Relaxed structures: InSe

Sheets with different numbers of (0001) layers were taken from layered InSe, stacked as in the bulk. Each sheet stands free in vacuum, and its atoms and in-plane lattice relaxed.

InSe (P63/mmc), relaxed in PBEsol+D3 (SIESTA):
{"group": "P6_3/mmc", "cell": {"a": 4.013, "c": 16.469}, "sites": [["In", "4f", "1/3", "2/3", 0.1662], ["Se", "4f", "1/3", "2/3", 0.5877]]}

A sheet of InSe (P63/mmc), 1 layer, relaxed in r2SCAN+D3(BJ)-ATM (our DFT code):
4
Lattice="4.0183 0 0 -2.0091 3.4799 0 0 0 18.3647" pbc="T T F"
Se 2.009 1.16 6.518
In 0 2.32 7.788
In 0 2.32 10.577
Se 2.009 1.16 11.846

A sheet of InSe (P63/mmc), 1 layer, relaxed in PBEsol+D3 (SIESTA):
4
Lattice="3.9975 0 0 -1.9988 3.4619 0 0 0 18.3647" pbc="T T F"
Se 1.999 1.154 6.494
In 0 2.308 7.802
In 0 2.308 10.563
Se 1.999 1.154 11.871

A sheet of InSe (P63/mmc), 2 layers, relaxed in r2SCAN+D3(BJ)-ATM (our DFT code):
8
Lattice="4.0225 0 0 -2.0112 3.4836 0 0 0 26.7425" pbc="T T F"
Se 2.011 1.161 6.45
In 0 2.322 7.717
In 0 2.322 10.506
Se 2.011 1.161 11.771
Se 0 2.322 14.972
In 2.011 1.161 16.236
In 2.011 1.161 19.025
Se 0 2.322 20.292

A sheet of InSe (P63/mmc), 2 layers, relaxed in PBEsol+D3 (SIESTA):
8
Lattice="4.0052 0 0 -2.0026 3.4686 0 0 0 26.7425" pbc="T T F"
Se 2.003 1.156 6.562
In 0 2.312 7.865
In 0 2.312 10.626
Se 2.003 1.156 11.924
Se 0 2.312 14.818
In 2.003 1.156 16.117
In 2.003 1.156 18.878
Se 0 2.312 20.181

A sheet of InSe (P63/mmc), 3 layers, relaxed in r2SCAN+D3(BJ) (our DFT code):
12
Lattice="4.0189 0 0 -2.0095 3.4805 0 0 0 35.1203" pbc="T T F"
Se 2.009 1.16 6.41
In 0 2.32 7.678
In 0 2.32 10.465
Se 2.009 1.16 11.731
Se 0 2.32 14.902
In 2.009 1.16 16.167
In 2.009 1.16 18.953
Se 0 2.32 20.218
Se 2.009 1.16 23.39
In 0 2.32 24.655
In 0 2.32 27.442
Se 2.009 1.16 28.711

A sheet of InSe (P63/mmc), 3 layers, relaxed in r2SCAN+D3(BJ)-ATM (our DFT code):
12
Lattice="4.0244 0 0 -2.0122 3.4852 0 0 0 35.1203" pbc="T T F"
Se 2.012 1.162 6.393
In 0 2.323 7.659
In 0 2.323 10.448
Se 2.012 1.162 11.711
Se 0 2.323 14.903
In 2.012 1.162 16.166
In 2.012 1.162 18.954
Se 0 2.323 20.218
Se 2.012 1.162 23.409
In 0 2.323 24.673
In 0 2.323 27.462
Se 2.012 1.162 28.728

A sheet of InSe (P63/mmc), 3 layers, relaxed in PBEsol+D3 (SIESTA):
12
Lattice="4.0083 0 0 -2.0042 3.4713 0 0 0 35.1203" pbc="T T F"
Se 2.004 1.157 6.637
In 0 2.314 7.938
In 0 2.314 10.699
Se 2.004 1.157 11.995
Se 0 2.314 14.885
In 2.004 1.157 16.18
In 2.004 1.157 18.94
Se 0 2.314 20.235
Se 2.004 1.157 23.125
In 0 2.314 24.422
In 0 2.314 27.183
Se 2.004 1.157 28.484
